Relaxed structures: Co2Cu

In Co2Cu, every Co atom was replaced by Al, Ni or Ir. Each began in the structure of Co2Cu, and the atoms and the lattice relaxed within its symmetry.

Co2Cu (I4/mmm), spin-polarized, unstable to distortion according to a learned potential, relaxed in PBEsol (GPAW) (doubtful):
{"group": "I4/mmm", "cell": {"a": 3.928, "c": 4.994}, "sites": [["Co", "4d", 0, 0.5, 0.25], ["Cu", "2b", 0, 0, 0.5]]}

Ni2Cu (I4/mmm), spin-polarized, unstable to distortion according to a learned potential, relaxed in PBEsol (GPAW) (doubtful):
{"group": "I4/mmm", "cell": {"a": 3.301, "c": 7.01}, "sites": [["Cu", "2b", 0, 0, 0.5], ["Ni", "4d", 0, 0.5, 0.25]]}

Ir2Cu (I4/mmm), held on the lattice of Co2Cu, relaxed in PBEsol (GPAW) (doubtful):
{"group": "I4/mmm", "cell": {"a": 3.928, "c": 4.993}, "sites": [["Cu", "2b", 0, 0, 0.5], ["Ir", "4d", 0, 0.5, 0.25]]}
